Relaxed structures: TaWRu2Co4

In TaWRu2Co4, a fraction x of the Ta atoms was replaced by Nb. Every composition used one cell of 16 atoms with 2 of these sites, and the atoms and the lattice relaxed.

TaWRu2Co4 (P4mm), relaxed in r2SCAN (VASP):
{"group": "P4mm", "cell": {"a": 3.693, "c": 7.335}, "sites": [["Co", "1a", 0, 0, 0.5134], ["Co", "1a", 0, 0, 0.9865], ["Co", "2c", 0, 0.5, 0.7551], ["Ru", "2c", 0, 0.5, 0.2438], ["Ta", "1b", 0.5, 0.5, 0.5131], ["W", "1b", 0.5, 0.5, 0.989]]}

TaWRu2Co4 (P4mm), relaxed in PBEsol (VASP):
{"group": "P4mm", "cell": {"a": 3.676, "c": 7.303}, "sites": [["Co", "1a", 0, 0, 0.5128], ["Co", "1a", 0, 0, 0.9872], ["Co", "2c", 0, 0.5, 0.755], ["Ru", "2c", 0, 0.5, 0.2441], ["Ta", "1b", 0.5, 0.5, 0.5133], ["W", "1b", 0.5, 0.5, 0.9884]]}

TaNbW2Ru4Co8 (I4mm), relaxed in PBEsol (VASP):
{"group": "I4mm", "cell": {"a": 5.198, "c": 14.594}, "sites": [["Co", "4b", 0, 0.5, 0.2564], ["Co", "4b", 0, 0.5, 0.4937], ["Co", "8c", 0.2496, 0.2496, 0.3775], ["Nb", "2a", 0, 0, 0.2563], ["Ru", "8c", 0.25, 0.25, 0.1221], ["Ta", "2a", 0, 0, 0.7568], ["W", "2a", 0, 0, 0.494], ["W", "2a", 0, 0, 0.9943]]}

NbWRu2Co4 (P4mm), relaxed in r2SCAN (VASP):
{"group": "P4mm", "cell": {"a": 3.695, "c": 7.325}, "sites": [["Co", "1a", 0, 0, 0.5134], ["Co", "1a", 0, 0, 0.9868], ["Co", "2c", 0, 0.5, 0.7552], ["Nb", "1b", 0.5, 0.5, 0.5127], ["Ru", "2c", 0, 0.5, 0.244], ["W", "1b", 0.5, 0.5, 0.9888]]}

NbWRu2Co4 (P4mm), relaxed in PBEsol (VASP):
{"group": "P4mm", "cell": {"a": 3.676, "c": 7.291}, "sites": [["Co", "1b", 0.5, 0.5, 0.5127], ["Co", "1b", 0.5, 0.5, 0.9875], ["Co", "2c", 0, 0.5, 0.7549], ["Nb", "1a", 0, 0, 0.5129], ["Ru", "2c", 0, 0.5, 0.2444], ["W", "1a", 0, 0, 0.9882]]}
